Relaxed structures: La3CoC4

In La3CoC4, a fraction x of the Co atoms was replaced by Rh. Every composition used one cell of 16 atoms with 2 of these sites, and the atoms and the lattice relaxed.

La3CoC4 (P-1), relaxed in PBEsol (Quantum ESPRESSO):
{"group": "P-1", "cell": {"a": 3.769, "b": 4.292, "c": 8.412, "alpha": 98.57, "beta": 102.53, "gamma": 90.14}, "sites": [["C", "2i", 0.3321, 0.7762, 0.668], ["C", "2i", 0.4049, 0.656, 0.8094], ["Co", "1e", 0.5, 0.5, 0], ["La", "1a", 0, 0, 0], ["La", "2i", 0.1755, 0.7194, 0.3502]]}

La3CoC4 (P-1), relaxed in MS-PBEl (VASP):
{"group": "P-1", "cell": {"a": 3.82, "b": 4.338, "c": 8.478, "alpha": 98.14, "beta": 102.66, "gamma": 90.1}, "sites": [["C", "2i", 0.3325, 0.7733, 0.6681], ["C", "2i", 0.4049, 0.6568, 0.8094], ["Co", "1e", 0.5, 0.5, 0], ["La", "1a", 0, 0, 0], ["La", "2i", 0.1758, 0.7169, 0.3507]]}

La6CoRhC8 (P-1), relaxed in r2SCAN (VASP):
{"group": "P-1", "cell": {"a": 5.795, "b": 5.825, "c": 8.647, "alpha": 105.13, "beta": 92.92, "gamma": 97.19}, "sites": [["C", "2i", 0.1231, 0.4702, 0.1894], ["C", "2i", 0.2154, 0.4445, 0.328], ["C", "2i", 0.2785, 0.0525, 0.6544], ["C", "2i", 0.361, 0.0342, 0.7956], ["Co", "1c", 0, 0.5, 0], ["La", "1a", 0, 0, 0], ["La", "1e", 0.5, 0.5, 0], ["La", "2i", 0.2264, 0.9453, 0.3479], ["La", "2i", 0.2696, 0.5538, 0.6449], ["Rh", "1d", 0.5, 0, 0]]}

La6CoRhC8 (P-1), relaxed in MS-PBEl (VASP):
{"group": "P-1", "cell": {"a": 5.8, "b": 5.825, "c": 8.635, "alpha": 105.17, "beta": 92.65, "gamma": 97.47}, "sites": [["C", "2i", 0.124, 0.4695, 0.1896], ["C", "2i", 0.2162, 0.4448, 0.3286], ["C", "2i", 0.2777, 0.0529, 0.6547], ["C", "2i", 0.3605, 0.035, 0.796], ["Co", "1c", 0, 0.5, 0], ["La", "1a", 0, 0, 0], ["La", "1e", 0.5, 0.5, 0], ["La", "2i", 0.227, 0.945, 0.3479], ["La", "2i", 0.2694, 0.5541, 0.645], ["Rh", "1d", 0.5, 0, 0]]}

La3RhC4 (P-1), relaxed in PBEsol (Quantum ESPRESSO):
{"group": "P-1", "cell": {"a": 3.796, "b": 4.336, "c": 8.675, "alpha": 98.61, "beta": 102.58, "gamma": 90.01}, "sites": [["C", "2i", 0.3283, 0.7754, 0.6568], ["C", "2i", 0.3987, 0.6716, 0.7967], ["La", "1a", 0, 0, 0], ["La", "2i", 0.1756, 0.719, 0.3516], ["Rh", "1e", 0.5, 0.5, 0]]}
